Crystal record: TiZrS2 (R-3m)

This crystal was built from HfZrS2 (R-3m; itself made from ZrN by substitution) by replacing Hf by Ti.

How was it computed?
VASP relaxed the cell in PBEsol, with PBE PAW potentials (S, Ti_sv, Zr_sv), a 500 eV cutoff, Gaussian smearing of 0.1 eV. A copy was also relaxed with the machine-learned potential PET-OMat-S.

Computing times, on virtual CPUs of a shared server
Method | k-points | One run
PBEsol (VASP) | 11×11×11 | 2.7 min on 1 CPU
PET-OMat-S | n/a | under 1 s on 1 CPU
One run is the wall time to compute the 4-atom cell from scratch, at fixed geometry with those k-points, plus any analysis of its bands, orbitals and charges, which differs between methods.

A machine-learned potential finds that this structure, once disturbed, distorts and gains at least 109 meV per atom. The density of states is a broadened average over interpolated bands, and can be 20% or more from the value at the Fermi level itself. In a related crystal, the mean Fermi velocity still moved on a denser k-mesh. The formation energy's elemental references include the S8 molecule. The Fermi velocity is from interpolated bands, which at times puts it 10 to 20% too low.

Where are the atoms?
The crystal is trigonal (R-3m). Its primitive cell in POSCAR format:
TiZrS2
1.0
-3.5554 0 0
1.7777 -3.079 0
1.7777 1.0263 5.8487
S Zr Ti
2 1 1
Direct
0.5117 0.2558 0.7675
0.4884 0.7442 0.2325
0 0.5 0.5
0 0 0

What does the calculation predict?
Formation energy (eV/atom): PBEsol gives −1.430, PET-OMat-S gives −1.282
Volume per atom (Å³): PBEsol gives 16.01, PET-OMat-S gives 16.64
Bulk modulus (GPa): PET-OMat-S gives 115
Density of states at E_F (states/eV per atom): PBEsol gives 0.85
Mean Fermi velocity (10⁵ m/s): PBEsol gives 5.2

It has no band gap in PBEsol, and the states at the Fermi level are mainly Ti d and Zr d.

What is known of its stability?
At 0 K, PET-OMat-S finds it unstable, with imaginary vibration at the zone centre (down to 143i cm⁻¹).